Computed properties of Zn2ZrTiO6 (C2/m)

This crystal was built from ZnZrO3 (Cm; itself made from Al2O3 by substitution) by replacing 50% of the Zr by Ti in an ordered pattern.

The DFT code relaxed the cell in PBE, with the DFT code's soft PAW datasets, plane waves to 420 eV, Gaussian smearing of 0.02 eV. That geometry also served for the hybrid PBE0+D3(BJ)-ATM. A copy was also relaxed with the machine-learned potential MACE-MPA-0+D3(BJ).

Computing times, on virtual CPUs of a shared Intel Xeon (Granite Rapids) server
Method | k-points | One run
PBE | 8×4×8 | 89 s on 1 CPU
r2SCAN+D3(BJ) | 8×4×8 | 69 s on 1 CPU
PBE0+D3(BJ)-ATM | 4×2×4 | 3.3 min on 1 CPU
MACE-MPA-0+D3(BJ) | n/a | under 1 s on 1 CPU
One run is the wall time to compute the 10-atom cell from scratch, at fixed geometry with those k-points, plus any analysis of its bands, orbitals and charges, which differs between methods.

A machine-learned potential finds that this structure, once disturbed, distorts and gains at least 8 meV per atom. The PBE0+D3(BJ)-ATM k-mesh misses a band edge, which was reached by a step of 0.10 eV along the PBE bands.

The crystal is monoclinic (C2/m). Its primitive cell in POSCAR format:
Zn2ZrTiO6
1.0
0 3.1671 0
-1.7855 0 6.4784
6.337 -1.5835 -0.3365
O Zn Ti Zr
6 2 1 1
Direct
0.145 0.1425 0.29
0.7535 0.9207 0.507
0.4741 0.266 0.9483
0.5465 0.7793 0.093
0.8259 0.434 0.6517
0.155 0.5575 0.31
0.8836 0.1588 0.7672
0.4164 0.5412 0.8328
0.15 0.85 0.3
0.65 0.35 0.3

At 0 K, PBE finds it unstable, with imaginary vibration at the zone centre (down to 226i cm⁻¹).

Method | Band gap (eV) | Formation energy (eV/atom) | Volume per atom (Å³) | Bulk modulus (GPa)
PBE | 2.28 | −2.426 | 12.81 | 131
PBE0+D3(BJ)-ATM | 4.60 | n/a | n/a | n/a
MACE-MPA-0+D3(BJ) | n/a | −2.579 | 12.68 | 134

In PBE the gap is indirect; the valence edge is mainly O p; the conduction edge is mainly Ti d.